Relaxed structures: MnS2

A uniaxial stress strained MnS2 along [100]. Positive strain is tensile. The atoms and the rest of the lattice relaxed, so that the only stress is the imposed one.

MnS2 (Pnnm), spin-polarized, relaxed in PBEsol (Quantum ESPRESSO):
{"group": "Pnnm", "cell": {"a": 4.627, "b": 5.481, "c": 3.187}, "sites": [["Mn", "2a", 0, 0, 0], ["S", "4g", 0.1959, 0.3672, 0]]}

MnS2 (Pnnm), spin-polarized, relaxed in AM05 (VASP):
{"group": "Pnnm", "cell": {"a": 4.627, "b": 5.476, "c": 3.174}, "sites": [["Mn", "2a", 0, 0, 0], ["S", "4g", 0.1946, 0.3675, 0]]}

MnS2 (Pnnm), -1.5% uniaxial strain along [100], spin-polarized, relaxed in PBEsol (Quantum ESPRESSO):
{"group": "Pnnm", "cell": {"a": 4.556, "b": 5.486, "c": 3.21}, "sites": [["Mn", "2a", 0, 0, 0], ["S", "4g", 0.196, 0.3673, 0]]}

MnS2 (Pnnm), -1.5% uniaxial strain along [100], spin-polarized, relaxed in AM05 (VASP):
{"group": "Pnnm", "cell": {"a": 4.556, "b": 5.482, "c": 3.198}, "sites": [["Mn", "2a", 0, 0, 0], ["S", "4g", 0.1947, 0.3677, 0]]}

MnS2 (Pnnm), -0.75% uniaxial strain along [100], spin-polarized, relaxed in PBEsol (Quantum ESPRESSO):
{"group": "Pnnm", "cell": {"a": 4.591, "b": 5.483, "c": 3.198}, "sites": [["Mn", "2a", 0, 0, 0], ["S", "4g", 0.1959, 0.3673, 0]]}

MnS2 (Pnnm), -0.75% uniaxial strain along [100], spin-polarized, relaxed in AM05 (VASP):
{"group": "Pnnm", "cell": {"a": 4.591, "b": 5.479, "c": 3.187}, "sites": [["Mn", "2a", 0, 0, 0], ["S", "4g", 0.1947, 0.3676, 0]]}

MnS2 (Pnnm), +0.75% uniaxial strain along [100], spin-polarized, relaxed in PBEsol (Quantum ESPRESSO):
{"group": "Pnnm", "cell": {"a": 4.66, "b": 5.478, "c": 3.177}, "sites": [["Mn", "2a", 0, 0, 0], ["S", "4g", 0.196, 0.3671, 0]]}

MnS2 (Pnnm), +0.75% uniaxial strain along [100], spin-polarized, relaxed in AM05 (VASP):
{"group": "Pnnm", "cell": {"a": 4.66, "b": 5.473, "c": 3.165}, "sites": [["Mn", "2a", 0, 0, 0], ["S", "4g", 0.1948, 0.3674, 0]]}

MnS2 (Pnnm), +1.5% uniaxial strain along [100], spin-polarized, relaxed in PBEsol (Quantum ESPRESSO):
{"group": "Pnnm", "cell": {"a": 4.695, "b": 5.475, "c": 3.166}, "sites": [["Mn", "2a", 0, 0, 0], ["S", "4g", 0.1961, 0.367, 0]]}

MnS2 (Pnnm), +1.5% uniaxial strain along [100], spin-polarized, relaxed in AM05 (VASP):
{"group": "Pnnm", "cell": {"a": 4.695, "b": 5.47, "c": 3.155}, "sites": [["Mn", "2a", 0, 0, 0], ["S", "4g", 0.195, 0.3673, 0]]}

MnS2 (Pnnm), +1.5% uniaxial strain along [100], other dimensions held, spin-polarized, relaxed in PBEsol (Quantum ESPRESSO):
{"group": "Pnnm", "cell": {"a": 4.695, "b": 5.48, "c": 3.187}, "sites": [["Mn", "2a", 0, 0, 0], ["S", "4g", 0.197, 0.367, 0]]}

MnS2 (Pnnm), +1.5% uniaxial strain along [100], other dimensions held, spin-polarized, relaxed in AM05 (VASP):
{"group": "Pnnm", "cell": {"a": 4.695, "b": 5.476, "c": 3.175}, "sites": [["Mn", "2a", 0, 0, 0], ["S", "4g", 0.1958, 0.3673, 0]]}
